Relaxed structures: HfWCN

Hydrostatic pressure was applied to HfWCN. The atoms and the lattice relaxed at each pressure.

HfWCN (R3m), unstable to distortion according to a learned potential, relaxed in PBE (GPAW):
{"group": "R3m", "cell": {"a": 3.168, "c": 15.499}, "sites": [["C", "3a", 0, 0, 0.9959], ["Hf", "3a", 0, 0, 0.7467], ["N", "3a", 0, 0, 0.5013], ["W", "3a", 0, 0, 0.2561]]}

HfWCN (R3m), at 5 GPa, relaxed in PBE (GPAW):
{"group": "R3m", "cell": {"a": 3.152, "c": 15.408}, "sites": [["C", "3a", 0, 0, 0.004], ["Hf", "3a", 0, 0, 0.2532], ["N", "3a", 0, 0, 0.4986], ["W", "3a", 0, 0, 0.7442]]}

HfWCN (R3m), at 10 GPa, relaxed in PBE (GPAW):
{"group": "R3m", "cell": {"a": 3.137, "c": 15.323}, "sites": [["C", "3a", 0, 0, 0.9961], ["Hf", "3a", 0, 0, 0.7469], ["N", "3a", 0, 0, 0.5015], ["W", "3a", 0, 0, 0.2556]]}

HfWCN (R3m), at 15 GPa, relaxed in PBE (GPAW):
{"group": "R3m", "cell": {"a": 3.123, "c": 15.245}, "sites": [["C", "3a", 0, 0, 0.0039], ["Hf", "3a", 0, 0, 0.253], ["N", "3a", 0, 0, 0.4985], ["W", "3a", 0, 0, 0.7447]]}
